Relaxed structures from a DFT study of interstitial N in BP (F-43m)

They can include metastable forms, forms that only their symmetry keeps from distorting, and reference structures, such as a clean host or a free molecule. Many lattices were held, and may come from another functional.

A supercell with the defect (32 B, 1 N and 32 P atoms, charge +1), relaxed in r2SCAN:
65
Lattice="0 9.0641 0 -9.0641 0 0 0 0 9.0641" pbc="T T T"
B -0.047 0.012 0.076
B -6.81 2.313 0.076
B -6.786 6.751 0.076
B -4.485 9.052 0.076
P -1.139 3.405 1.126
P -3.393 5.659 1.126
P -3.369 1.14 1.154
P -7.951 1.153 1.18
P -5.658 3.429 1.154
P -7.938 5.635 1.154
P -5.645 7.911 1.18
P -1.163 7.924 1.154
B -6.798 0 2.269
B -2.266 0 2.265
B -4.516 2.282 2.258
B -0.021 2.287 2.281
B -6.798 4.532 2.265
B -2.266 4.532 2.268
B -4.511 6.777 2.281
B -0.016 6.783 2.258
P -5.652 1.146 3.364
P -1.17 1.141 3.38
P -7.939 3.436 3.38
P -3.396 3.402 3.407
P -5.657 5.628 3.38
P -1.136 5.662 3.407
P -7.944 7.918 3.364
P -3.362 7.924 3.38
B -4.483 0.009 4.451
B -6.789 2.315 4.451
B -2.279 2.266 4.546
B -4.532 4.519 4.546
B 0 4.545 4.546
B -6.807 6.749 4.451
B -2.253 6.798 4.546
B -0.049 9.055 4.451
P -8.009 1.211 5.466
P -5.587 7.854 5.467
P -3.414 1.114 5.668
P -5.684 3.384 5.668
P -1.133 3.399 5.671
P -7.912 5.68 5.668
P -3.399 5.665 5.671
P -1.118 7.95 5.668
B -6.798 0 6.207
B -2.266 0 6.8
B -9.047 2.249 6.79
B -4.604 2.194 6.806
B -6.798 4.532 6.8
B -2.266 4.532 6.798
B -4.549 6.815 6.79
B -8.992 6.87 6.807
N -6.799 0 7.611
P -1.123 1.121 7.927
P -7.919 3.389 7.927
P -3.423 3.375 7.938
P -5.677 5.675 7.927
P -1.109 5.689 7.938
P -3.409 7.943 7.927
P -5.666 1.132 8.168
P -7.93 7.932 8.168
B -2.259 2.262 9.059
B -9.06 4.525 9.059
B -4.536 4.539 9.059
B -2.273 6.802 9.059

A supercell with the defect (108 B, 1 N and 108 P atoms, charge +1), relaxed in r2SCAN:
217
Lattice="0 13.5962 0 -13.5962 0 0 0 0 13.5962" pbc="T T T"
B -6.8 2.258 0.007
B -9.072 4.53 0.007
B -13.587 9.067 0.007
B -2.263 11.339 0.007
B -0.047 0.012 0.09
B -11.341 2.314 0.092
B -11.319 11.283 0.09
B -9.016 13.586 0.092
P -3.4 1.133 1.131
P -5.666 3.401 1.13
P -1.135 3.4 1.136
P -12.464 5.665 1.131
P -7.929 5.664 1.131
P -3.401 5.667 1.131
P -10.198 7.93 1.131
P -5.664 7.929 1.131
P -1.136 7.931 1.13
P -7.93 10.195 1.136
P -3.399 10.195 1.13
P -5.665 12.463 1.131
P -12.479 1.149 1.196
P -7.898 1.138 1.183
P -10.193 3.433 1.183
P -12.468 10.165 1.181
P -10.181 12.447 1.196
P -1.166 12.459 1.181
B -11.33 0 2.298
B -2.286 0.005 2.287
B -9.056 2.274 2.288
B -4.532 2.268 2.261
B -0.016 2.282 2.297
B -6.796 4.534 2.264
B -2.269 4.536 2.263
B -11.335 4.553 2.288
B -9.062 6.799 2.261
B -4.532 6.798 2.265
B -0.002 6.798 2.261
B -11.325 9.044 2.287
B -6.795 9.061 2.263
B -2.268 9.062 2.264
B -9.048 11.314 2.297
B -4.533 11.329 2.261
B -0.008 11.323 2.288
B -6.777 13.592 2.288
P -10.192 1.138 3.414
P -5.654 1.134 3.404
P -1.149 1.138 3.413
P -12.469 3.414 3.413
P -7.923 3.407 3.408
P -3.404 3.403 3.395
P -10.196 5.677 3.404
P -5.665 5.666 3.399
P -1.137 5.669 3.396
P -12.465 7.919 3.403
P -7.928 7.926 3.395
P -3.4 7.93 3.399
P -10.192 10.182 3.413
P -5.661 10.193 3.396
P -1.142 10.188 3.407
P -12.469 12.458 3.414
P -7.917 12.457 3.413
P -3.411 12.462 3.403
B -9.055 0 4.532
B -4.532 0 4.53
B -0.01 0.001 4.532
B -11.331 2.276 4.532
B -6.788 2.271 4.53
B -2.279 2.273 4.535
B -9.06 4.542 4.53
B -4.533 4.534 4.532
B -0.007 4.545 4.535
B -11.33 6.798 4.53
B -6.796 6.797 4.532
B -2.268 6.799 4.532
B -9.057 9.051 4.535
B -4.531 9.062 4.532
B -0.004 9.054 4.529
B -11.329 11.321 4.532
B -6.785 11.324 4.535
B -2.276 11.326 4.529
P -12.47 1.139 5.652
P -7.918 1.135 5.654
P -3.415 1.136 5.659
P -10.195 3.412 5.654
P -5.664 3.402 5.668
P -1.145 3.41 5.657
P -12.466 5.68 5.66
P -7.929 5.666 5.668
P -3.402 5.667 5.665
P -10.195 7.915 5.659
P -5.664 7.929 5.665
P -1.136 7.929 5.668
P -12.466 10.183 5.654
P -7.92 10.185 5.657
P -3.401 10.194 5.668
P -10.191 12.457 5.652
P -5.651 12.46 5.66
P -1.147 12.46 5.654
B -11.33 0 6.767
B -6.775 0.001 6.775
B -2.29 -0.001 6.774
B -9.053 2.278 6.772
B -4.537 2.269 6.803
B -0.011 2.277 6.775
B -6.797 4.533 6.8
B -2.271 4.537 6.8
B -11.329 4.555 6.775
B -9.062 6.794 6.803
B -4.532 6.798 6.799
B -0.002 6.803 6.802
B -11.331 9.04 6.774
B -6.793 9.06 6.8
B -2.267 9.063 6.8
B -9.053 11.32 6.775
B -4.528 11.328 6.802
B -0.012 11.318 6.77
P -10.188 1.143 7.876
P -5.668 1.131 7.934
P -1.172 1.141 7.879
P -12.471 3.436 7.882
P -7.933 3.397 7.929
P -3.404 3.403 7.933
P -10.2 5.663 7.934
P -5.666 5.665 7.933
P -1.137 5.67 7.933
P -12.462 7.933 7.934
P -7.928 7.926 7.933
P -3.399 7.931 7.933
P -10.189 10.158 7.879
P -5.661 10.193 7.933
P -1.132 10.198 7.929
P -12.474 12.452 7.875
P -7.895 12.455 7.882
P -3.398 12.465 7.934
B -9.015 0.008 8.965
B -11.323 2.315 8.965
B -11.338 11.279 8.961
B -0.052 13.588 8.961
B -4.532 0 9.067
B -6.811 2.262 9.069
B -2.27 2.265 9.058
B -9.068 4.52 9.069
B -4.537 4.532 9.067
B 0.001 4.536 9.059
B -11.33 6.798 9.067
B -6.798 6.793 9.067
B -2.266 6.803 9.067
B -13.593 9.076 9.068
B -9.065 9.06 9.058
B -4.527 9.064 9.067
B -6.795 11.331 9.059
B -2.254 11.334 9.068
P -12.544 1.207 9.987
P -10.123 12.382 9.987
P -7.95 1.108 10.192
P -3.399 1.134 10.198
P -10.222 3.381 10.192
P -5.673 3.393 10.199
P -1.131 3.396 10.194
P -12.465 5.664 10.198
P -7.937 5.657 10.199
P -3.4 5.665 10.198
P -10.196 7.931 10.198
P -5.665 7.931 10.198
P -1.128 7.938 10.199
P -12.439 10.214 10.19
P -7.935 10.2 10.194
P -3.392 10.203 10.199
P -5.666 12.462 10.198
P -1.117 12.488 10.19
B -11.335 13.592 10.736
B -2.261 0.003 11.329
B -13.577 2.245 11.32
B -9.145 2.186 11.338
B -4.534 2.265 11.331
B -11.333 4.526 11.33
B -6.82 4.51 11.331
B -2.264 4.53 11.329
B -9.065 6.796 11.331
B -4.532 6.799 11.33
B 0.001 6.8 11.331
B -11.327 9.07 11.329
B -6.8 9.066 11.329
B -2.243 9.087 11.33
B -9.085 11.35 11.32
B -4.53 11.331 11.331
B -13.514 11.413 11.332
B -6.804 13.593 11.33
N -11.325 0.005 12.142
P -5.669 1.131 12.462
P -1.122 1.12 12.466
P -12.451 3.385 12.465
P -7.969 3.361 12.475
P -3.398 3.397 12.462
P -10.199 5.661 12.462
P -5.674 5.656 12.464
P -1.132 5.663 12.462
P -12.462 7.934 12.462
P -7.933 7.932 12.462
P -3.39 7.94 12.464
P -10.21 10.209 12.466
P -5.667 10.199 12.462
P -1.094 10.236 12.474
P -7.945 12.476 12.465
P -3.396 12.464 12.462
P -10.196 1.134 12.71
P -12.46 12.466 12.704
B -4.532 0 13.593
B -2.259 2.265 13.593
B -4.532 4.531 13.595
B 0.001 4.524 13.593
B -11.33 6.798 13.593
B -6.799 6.798 13.595
B -2.265 6.798 13.594
B -9.065 9.071 13.593
B -4.532 9.065 13.594
B -6.806 11.332 13.593

A supercell with the defect (32 B, 1 N and 32 P atoms, charge +1), relaxed in HSE06 with r2SCAN's correction to the forces for the k-mesh:
65
Lattice="0 9.0329 0 -9.0329 0 0 0 0 9.0329" pbc="T T T"
B -0.047 0.015 0.073
B -6.788 2.307 0.073
B -6.761 6.728 0.073
B -4.468 9.02 0.073
P -3.359 1.135 1.15
P -5.641 3.416 1.15
P -1.138 3.392 1.12
P -7.913 5.614 1.15
P -3.383 5.638 1.121
P -1.162 7.896 1.15
P -7.926 1.148 1.175
P -5.628 7.882 1.175
B -4.501 2.275 2.247
B -0.015 6.761 2.247
B -6.774 0.001 2.258
B -2.258 0.001 2.253
B -0.021 2.281 2.27
B -6.775 4.518 2.253
B -2.258 4.518 2.257
B -4.494 6.754 2.27
P -5.635 1.14 3.352
P -1.169 1.136 3.367
P -7.914 3.424 3.367
P -3.387 3.388 3.395
P -5.64 5.606 3.367
P -1.134 5.641 3.395
P -7.919 7.889 3.352
P -3.352 7.894 3.367
B -4.466 0.01 4.432
B -6.765 2.309 4.432
B -6.784 6.726 4.432
B -0.049 9.024 4.432
B -2.271 2.26 4.527
B -4.516 4.504 4.527
B 0 4.531 4.527
B -2.244 6.775 4.527
P -7.987 1.209 5.445
P -5.567 7.821 5.446
P -3.404 1.108 5.648
P -5.667 3.371 5.648
P -7.887 5.659 5.648
P -1.117 7.921 5.648
P -1.131 3.386 5.651
P -3.39 5.644 5.651
B -6.774 0.002 6.182
B -2.258 0.001 6.773
B -9.016 2.243 6.763
B -4.589 2.186 6.78
B -6.774 4.518 6.773
B -2.258 4.518 6.773
B -8.959 6.849 6.781
B -4.532 6.792 6.763
N -6.776 0 7.584
P -1.122 1.116 7.9
P -7.895 3.377 7.9
P -3.415 3.361 7.908
P -5.659 5.653 7.9
P -1.107 5.669 7.908
P -3.398 7.913 7.9
P -5.649 1.127 8.139
P -7.905 7.903 8.14
B -2.251 2.255 9.023
B -9.028 4.511 9.024
B -4.52 4.524 9.024
B -2.264 6.78 9.024

A supercell with the defect (32 B, 1 N and 32 P atoms, charge +1), relaxed in PBEsol with r2SCAN's correction to the forces for the k-mesh:
65
Lattice="0 9.0421 0 -9.0421 0 0 0 0 9.0421" pbc="T T T"
B -0.049 0.016 0.072
B -6.795 2.312 0.073
B -6.766 6.733 0.072
B -4.47 9.03 0.073
P -1.139 3.396 1.121
P -3.386 5.644 1.121
P -7.933 1.149 1.175
P -3.361 1.137 1.152
P -5.645 3.421 1.153
P -7.922 5.618 1.151
P -5.634 7.891 1.175
P -1.164 7.902 1.152
B -0.016 6.767 2.249
B -6.781 0.001 2.26
B -2.26 0.002 2.257
B -4.504 2.278 2.25
B -0.021 2.284 2.272
B -6.781 4.522 2.256
B -2.26 4.522 2.259
B -4.499 6.761 2.272
P -5.641 1.141 3.356
P -1.171 1.138 3.371
P -7.923 3.427 3.372
P -3.39 3.392 3.4
P -5.644 5.612 3.371
P -1.136 5.647 3.399
P -7.927 7.897 3.355
P -3.356 7.902 3.372
B -4.472 0.013 4.437
B -6.77 2.311 4.437
B -6.793 6.731 4.434
B -0.051 9.031 4.434
B -2.273 2.262 4.533
B -4.52 4.509 4.533
B 0 4.535 4.533
B -2.247 6.782 4.533
P -7.999 1.209 5.451
P -5.573 7.825 5.451
P -3.408 1.11 5.654
P -5.672 3.374 5.654
P -1.132 3.389 5.658
P -7.895 5.664 5.653
P -3.394 5.65 5.658
P -1.118 7.929 5.653
B -6.784 9.04 6.186
B -2.26 0.001 6.779
B -9.025 2.244 6.771
B -4.593 2.19 6.788
B -6.781 4.522 6.779
B -2.26 4.523 6.78
B -4.538 6.799 6.771
B -8.968 6.857 6.785
N -6.781 0.003 7.594
P -1.124 1.117 7.907
P -7.902 3.379 7.907
P -3.418 3.365 7.917
P -5.665 5.658 7.907
P -1.107 5.676 7.916
P -3.403 7.922 7.907
P -5.646 1.137 8.15
P -7.919 7.905 8.147
B -2.253 2.258 9.033
B -9.037 4.515 9.032
B -4.524 4.529 9.033
B -2.267 6.787 9.032
